Relaxed structures: Ga5Al3N6As2

In Ga5Al3N6As2, every Al atom was replaced by B, In or Sb. Each began in the structure of Ga5Al3N6As2, and the atoms and the lattice relaxed within its symmetry.

Ga5Al3N6As2 (P3m1), relaxed in HSEsol:
{"group": "P3m1", "cell": {"a": 3.308, "c": 22.233}, "sites": [["Al", "1a", 0, 0, 0.8885], ["Al", "1c", "2/3", "1/3", 0.5017], ["Al", "1c", "2/3", "1/3", 0.7216], ["As", "1a", 0, 0, 0.2224], ["As", "1c", "2/3", "1/3", 0.8314], ["Ga", "1a", 0, 0, 0.1123], ["Ga", "1a", 0, 0, 0.3912], ["Ga", "1a", 0, 0, 0.6118], ["Ga", "1c", "2/3", "1/3", 0.2789], ["Ga", "1c", "2/3", "1/3", 0.999], ["N", "1a", 0, 0, 0.4791], ["N", "1a", 0, 0, 0.6999], ["N", "1a", 0, 0, 0.9728], ["N", "1c", "2/3", "1/3", 0.0867], ["N", "1c", "2/3", "1/3", 0.3659], ["N", "1c", "2/3", "1/3", 0.5868]]}

Ga5B3N6As2 (P3m1), unstable to distortion according to a learned potential, relaxed in r2SCAN:
{"group": "P3m1", "cell": {"a": 3.024, "c": 23.855}, "sites": [["As", "1a", 0, 0, 0.1716], ["As", "1c", "2/3", "1/3", 0.822], ["B", "1a", 0, 0, 0.8603], ["B", "1c", "2/3", "1/3", 0.5394], ["B", "1c", "2/3", "1/3", 0.7354], ["Ga", "1a", 0, 0, 0.0693], ["Ga", "1a", 0, 0, 0.4359], ["Ga", "1a", 0, 0, 0.6327], ["Ga", "1c", "2/3", "1/3", 0.3233], ["Ga", "1c", "2/3", "1/3", 0.9568], ["N", "1a", 0, 0, 0.5185], ["N", "1a", 0, 0, 0.7155], ["N", "1a", 0, 0, 0.9237], ["N", "1c", "2/3", "1/3", 0.0356], ["N", "1c", "2/3", "1/3", 0.4064], ["N", "1c", "2/3", "1/3", 0.6036]]}

Ga5B3N6As2 (P3m1), unstable to distortion according to a learned potential, relaxed in HSEsol:
{"group": "P3m1", "cell": {"a": 2.997, "c": 23.502}, "sites": [["As", "1a", 0, 0, 0.1757], ["As", "1c", "2/3", "1/3", 0.8225], ["B", "1a", 0, 0, 0.8614], ["B", "1c", "2/3", "1/3", 0.5375], ["B", "1c", "2/3", "1/3", 0.7349], ["Ga", "1a", 0, 0, 0.0721], ["Ga", "1a", 0, 0, 0.4335], ["Ga", "1a", 0, 0, 0.6318], ["Ga", "1c", "2/3", "1/3", 0.3199], ["Ga", "1c", "2/3", "1/3", 0.9587], ["N", "1a", 0, 0, 0.5168], ["N", "1a", 0, 0, 0.7153], ["N", "1a", 0, 0, 0.9255], ["N", "1c", "2/3", "1/3", 0.0382], ["N", "1c", "2/3", "1/3", 0.4036], ["N", "1c", "2/3", "1/3", 0.6024]]}

Ga5B3N6As2 (P3m1), unstable to distortion according to a learned potential, relaxed in HSE06:
{"group": "P3m1", "cell": {"a": 3.019, "c": 23.848}, "sites": [["As", "1a", 0, 0, 0.1714], ["As", "1c", "2/3", "1/3", 0.8218], ["B", "1a", 0, 0, 0.8601], ["B", "1c", "2/3", "1/3", 0.5397], ["B", "1c", "2/3", "1/3", 0.7352], ["Ga", "1a", 0, 0, 0.0687], ["Ga", "1a", 0, 0, 0.4365], ["Ga", "1a", 0, 0, 0.6328], ["Ga", "1c", "2/3", "1/3", 0.3238], ["Ga", "1c", "2/3", "1/3", 0.9563], ["N", "1a", 0, 0, 0.519], ["N", "1a", 0, 0, 0.7156], ["N", "1a", 0, 0, 0.9234], ["N", "1c", "2/3", "1/3", 0.0352], ["N", "1c", "2/3", "1/3", 0.4068], ["N", "1c", "2/3", "1/3", 0.6037]]}

Ga5In3N6As2 (P3m1), unstable to distortion according to a learned potential, relaxed in r2SCAN:
{"group": "P3m1", "cell": {"a": 3.32, "c": 25.998}, "sites": [["As", "1a", 0, 0, 0.2301], ["As", "1c", "2/3", "1/3", 0.804], ["Ga", "1a", 0, 0, 0.129], ["Ga", "1a", 0, 0, 0.3809], ["Ga", "1a", 0, 0, 0.595], ["Ga", "1c", "2/3", "1/3", 0.0343], ["Ga", "1c", "2/3", "1/3", 0.2825], ["In", "1a", 0, 0, 0.924], ["In", "1c", "2/3", "1/3", 0.4879], ["In", "1c", "2/3", "1/3", 0.7028], ["N", "1a", 0, 0, 0.0191], ["N", "1a", 0, 0, 0.4533], ["N", "1a", 0, 0, 0.6675], ["N", "1c", "2/3", "1/3", 0.1141], ["N", "1c", "2/3", "1/3", 0.3557], ["N", "1c", "2/3", "1/3", 0.5699]]}

Ga5In3N6As2 (P3m1), unstable to distortion according to a learned potential, relaxed in HSEsol:
{"group": "P3m1", "cell": {"a": 3.288, "c": 25.723}, "sites": [["As", "1a", 0, 0, 0.2292], ["As", "1c", "2/3", "1/3", 0.8055], ["Ga", "1a", 0, 0, 0.1264], ["Ga", "1a", 0, 0, 0.3815], ["Ga", "1a", 0, 0, 0.596], ["Ga", "1c", "2/3", "1/3", 0.0324], ["Ga", "1c", "2/3", "1/3", 0.2828], ["In", "1a", 0, 0, 0.9218], ["In", "1c", "2/3", "1/3", 0.4888], ["In", "1c", "2/3", "1/3", 0.704], ["N", "1a", 0, 0, 0.0182], ["N", "1a", 0, 0, 0.4543], ["N", "1a", 0, 0, 0.6689], ["N", "1c", "2/3", "1/3", 0.113], ["N", "1c", "2/3", "1/3", 0.3564], ["N", "1c", "2/3", "1/3", 0.5707]]}

Ga5In3N6As2 (P3m1), unstable to distortion according to a learned potential, relaxed in HSE06:
{"group": "P3m1", "cell": {"a": 3.317, "c": 25.962}, "sites": [["As", "1a", 0, 0, 0.23], ["As", "1c", "2/3", "1/3", 0.8044], ["Ga", "1a", 0, 0, 0.1267], ["Ga", "1a", 0, 0, 0.3818], ["Ga", "1a", 0, 0, 0.5956], ["Ga", "1c", "2/3", "1/3", 0.0329], ["Ga", "1c", "2/3", "1/3", 0.2833], ["In", "1a", 0, 0, 0.9217], ["In", "1c", "2/3", "1/3", 0.4885], ["In", "1c", "2/3", "1/3", 0.703], ["N", "1a", 0, 0, 0.0188], ["N", "1a", 0, 0, 0.4545], ["N", "1a", 0, 0, 0.6683], ["N", "1c", "2/3", "1/3", 0.1134], ["N", "1c", "2/3", "1/3", 0.3568], ["N", "1c", "2/3", "1/3", 0.5703]]}

Ga5Sb3N6As2 (P3m1), unstable to distortion according to a learned potential, relaxed in r2SCAN (doubtful: this method may have relaxed the cell to another structure than the given one):
{"group": "P3m1", "cell": {"a": 3.326, "c": 29.194}, "sites": [["As", "1a", 0, 0, 0.2289], ["As", "1c", "2/3", "1/3", 0.8481], ["Ga", "1a", 0, 0, 0.1166], ["Ga", "1a", 0, 0, 0.3644], ["Ga", "1a", 0, 0, 0.5968], ["Ga", "1c", "2/3", "1/3", 0.0417], ["Ga", "1c", "2/3", "1/3", 0.2777], ["N", "1a", 0, 0, 0.0378], ["N", "1a", 0, 0, 0.431], ["N", "1a", 0, 0, 0.6717], ["N", "1c", "2/3", "1/3", 0.1164], ["N", "1c", "2/3", "1/3", 0.3444], ["N", "1c", "2/3", "1/3", 0.5902], ["Sb", "1a", 0, 0, 0.9077], ["Sb", "1c", "2/3", "1/3", 0.471], ["Sb", "1c", "2/3", "1/3", 0.7056]]}

Ga5Sb3N6As2 (P3m1), unstable to distortion according to a learned potential, relaxed in HSEsol (doubtful: this method may have relaxed the cell to another structure than the given one):
{"group": "P3m1", "cell": {"a": 3.253, "c": 28.716}, "sites": [["As", "1a", 0, 0, 0.2273], ["As", "1c", "2/3", "1/3", 0.84], ["Ga", "1a", 0, 0, 0.1148], ["Ga", "1a", 0, 0, 0.3667], ["Ga", "1a", 0, 0, 0.5983], ["Ga", "1c", "2/3", "1/3", 0.0374], ["Ga", "1c", "2/3", "1/3", 0.2786], ["N", "1a", 0, 0, 0.0334], ["N", "1a", 0, 0, 0.4336], ["N", "1a", 0, 0, 0.6756], ["N", "1c", "2/3", "1/3", 0.1147], ["N", "1c", "2/3", "1/3", 0.3455], ["N", "1c", "2/3", "1/3", 0.5911], ["Sb", "1a", 0, 0, 0.9085], ["Sb", "1c", "2/3", "1/3", 0.4746], ["Sb", "1c", "2/3", "1/3", 0.7101]]}

Ga5Sb3N6As2 (P3m1), held on the lattice of Ga5Al3N6As2, relaxed in PBEsol:
{"group": "P3m1", "cell": {"a": 3.322, "c": 22.475}, "sites": [["As", "1a", 0, 0, 0.2164], ["As", "1c", "2/3", "1/3", 0.825], ["Ga", "1a", 0, 0, 0.1135], ["Ga", "1a", 0, 0, 0.3689], ["Ga", "1a", 0, 0, 0.6016], ["Ga", "1c", "2/3", "1/3", 0.0166], ["Ga", "1c", "2/3", "1/3", 0.2679], ["N", "1a", 0, 0, 0.0055], ["N", "1a", 0, 0, 0.4507], ["N", "1a", 0, 0, 0.6932], ["N", "1c", "2/3", "1/3", 0.1013], ["N", "1c", "2/3", "1/3", 0.3501], ["N", "1c", "2/3", "1/3", 0.6193], ["Sb", "1a", 0, 0, 0.9068], ["Sb", "1c", "2/3", "1/3", 0.498], ["Sb", "1c", "2/3", "1/3", 0.7153]]}

Ga5Sb3N6As2 (P3m1), held on the lattice of Ga5Al3N6As2, relaxed in r2SCAN:
{"group": "P3m1", "cell": {"a": 3.335, "c": 22.359}, "sites": [["As", "1a", 0, 0, 0.2173], ["As", "1c", "2/3", "1/3", 0.8247], ["Ga", "1a", 0, 0, 0.1142], ["Ga", "1a", 0, 0, 0.3679], ["Ga", "1a", 0, 0, 0.6021], ["Ga", "1c", "2/3", "1/3", 0.017], ["Ga", "1c", "2/3", "1/3", 0.267], ["N", "1a", 0, 0, 0.0053], ["N", "1a", 0, 0, 0.4502], ["N", "1a", 0, 0, 0.6947], ["N", "1c", "2/3", "1/3", 0.1016], ["N", "1c", "2/3", "1/3", 0.3498], ["N", "1c", "2/3", "1/3", 0.6199], ["Sb", "1a", 0, 0, 0.9064], ["Sb", "1c", "2/3", "1/3", 0.4972], ["Sb", "1c", "2/3", "1/3", 0.7149]]}

Ga5Sb3N6As2 (P3m1), held on the lattice of Ga5Al3N6As2, relaxed in HSEsol:
{"group": "P3m1", "cell": {"a": 3.308, "c": 22.231}, "sites": [["As", "1a", 0, 0, 0.2171], ["As", "1c", "2/3", "1/3", 0.8239], ["Ga", "1a", 0, 0, 0.1139], ["Ga", "1a", 0, 0, 0.3682], ["Ga", "1a", 0, 0, 0.6022], ["Ga", "1c", "2/3", "1/3", 0.0168], ["Ga", "1c", "2/3", "1/3", 0.2674], ["N", "1a", 0, 0, 0.0049], ["N", "1a", 0, 0, 0.4506], ["N", "1a", 0, 0, 0.6949], ["N", "1c", "2/3", "1/3", 0.1014], ["N", "1c", "2/3", "1/3", 0.3501], ["N", "1c", "2/3", "1/3", 0.62], ["Sb", "1a", 0, 0, 0.9068], ["Sb", "1c", "2/3", "1/3", 0.4974], ["Sb", "1c", "2/3", "1/3", 0.7144]]}

Ga5Sb3N6As2 (P3m1), held on the lattice of Ga5Al3N6As2, relaxed in HSE06:
{"group": "P3m1", "cell": {"a": 3.332, "c": 22.373}, "sites": [["As", "1a", 0, 0, 0.2173], ["As", "1c", "2/3", "1/3", 0.8239], ["Ga", "1a", 0, 0, 0.1141], ["Ga", "1a", 0, 0, 0.3683], ["Ga", "1a", 0, 0, 0.6024], ["Ga", "1c", "2/3", "1/3", 0.0168], ["Ga", "1c", "2/3", "1/3", 0.2674], ["N", "1a", 0, 0, 0.0045], ["N", "1a", 0, 0, 0.4507], ["N", "1a", 0, 0, 0.695], ["N", "1c", "2/3", "1/3", 0.1013], ["N", "1c", "2/3", "1/3", 0.3502], ["N", "1c", "2/3", "1/3", 0.62], ["Sb", "1a", 0, 0, 0.9066], ["Sb", "1c", "2/3", "1/3", 0.4972], ["Sb", "1c", "2/3", "1/3", 0.7143]]}
